EuTiCo11 (Imm2)

The starting structure is that of DyTiCo11 (Imm2), with Dy replaced by Eu.

Method
VASP relaxed the atoms and the lattice in PBE+U, with PBE PAW potentials (Ti_pv, Co, Eu), a 520 eV cutoff, Gaussian smearing of 0.1 eV, U = 6 eV on Eu f and 6×6×6 k-points along the computed cell's own vectors. The spins are collinear and spin–orbit coupling is left out, so no moment has an orbital part. An atom's moment is the part within a sphere round it, so the atoms' moments needn't add up to the cell's. In a test, such moments on V to Ni lay typically 0.2 to 0.4 μB from measured ordered moments.

Computing times, on virtual CPUs of a shared Intel Xeon server
Method | k-points | Work | Runs | Total CPU time
PBE+U (VASP) | 6×6×6 | 1 cell of 13 atoms, relaxed | 5 | 73 h
A total includes any relaxation, mostly from another method's geometry, and further runs for band edges, spin states, other properties or references, whose cells and meshes can differ.

The PBE+U formation energy is against the pure elements, each relaxed by the same method, and has no fitted corrections. In a test on known compounds, such values lay typically 0.05 eV per atom from measured enthalpies, and over 0.18 in one case of ten. It doesn't show whether the crystal is stable against other compounds.

Results
Net spin moment of the 13-atom cell: PBE+U gives 8.55 μB
Formation energy: PBE+U gives −0.022 eV/atom
Volume: PBE+U gives 12.71 Å³ per atom

In PBE+U the state given has antiparallel spins that don't cancel, and no gap or one of under 0.1 eV. Its spins started with sizes of 2.5 μB on Co and 7 μB on Eu. The crystal was relaxed from a start with the spin of Eu opposed to those of the 3d metals. No other order was tried, so the true one is left open. The relaxation kept the symmetry of the atoms and their starting spins. Any distortions of under 0.02 Å were then averaged out.

Structure
The crystal is orthorhombic, Imm2 (No. 44), with a = 4.690 Å, b = 8.421 Å, c = 8.365 Å. These and the sites are of the conventional cell, and the computed one has 13 atoms.

Element | Site | Position | Spin moment in PBE+U (μB)
Ti | 2a | 0, 0, 0.6305 | −0.66
Co | 2b | 1/2, 0, 0.2335 | 1.57
Co | 2b | 0, 1/2, 0.2737 | 1.36
Co | 4d | 0, 0.2758, 0.4992 | 1.58
Co | 8e | 0.2475, 0.2462, 0.2515 | 1.52
Co | 2a | 0, 0, 0.3549 | 1.36
Co | 4d | 0, 0.3595, 0.9992 | 1.67
Eu | 2a | 0, 0, 0.0045 | −6.72